Relaxed structures: InGaN2

One point defect at a time was put into InGaN2: N vacancy (next to 1 Ga and 3 In); In-on-Ga antisite. The perfect cell has 36 atoms. Its lattice was held, and the atoms relaxed.

A neutral N vacancy (next to 1 Ga and 3 In) in InGaN2 (P3m1), 36-atom cell, relaxed in PBEsol (VASP):
{"group": "R3m", "cell": {"a": 10.062, "c": 16.502}, "sites": [["Ga", "3a", 0, 0, 0.1666], ["Ga", "3a", 0, 0, 0.4972], ["Ga", "3a", 0, 0, 0.8415], ["Ga", "18c", 0.0002, 0.3337, 0.8326], ["In", "9b", 0.2032, 0.1016, 0.6671], ["In", "9b", 0.2216, 0.4432, 0.6677], ["In", "9b", 0.222, 0.4439, 0.9993], ["N", "3a", 0, 0, 0.0495], ["N", "3a", 0, 0, 0.3809], ["N", "9b", 0.2212, 0.1106, 0.8679], ["N", "9b", 0.2219, 0.111, 0.5339], ["N", "9b", 0.2221, 0.4441, 0.8676], ["N", "18c", 0.0062, 0.3368, 0.3821]]}

A neutral In-on-Ga antisite in InGaN2 (P3m1), 36-atom cell, relaxed in PBEsol (VASP):
{"group": "R3m", "cell": {"a": 10.062, "c": 16.502}, "sites": [["Ga", "3a", 0, 0, 0.1658], ["Ga", "3a", 0, 0, 0.4989], ["Ga", "18c", 0.0036, 0.3352, 0.1661], ["In", "3a", 0, 0, 0.8344], ["In", "9b", 0.2208, 0.4416, 0.6689], ["In", "9b", 0.2208, 0.4417, 0.3309], ["In", "9b", 0.2222, 0.1111, 0.3326], ["N", "3a", 0, 0, 0.0487], ["N", "3a", 0, 0, 0.3823], ["N", "3a", 0, 0, 0.7069], ["N", "9b", 0.2137, 0.4275, 0.5384], ["N", "9b", 0.222, 0.4441, 0.8676], ["N", "9b", 0.2222, 0.4444, 0.2004], ["N", "18c", 0.0008, 0.3351, 0.0499]]}
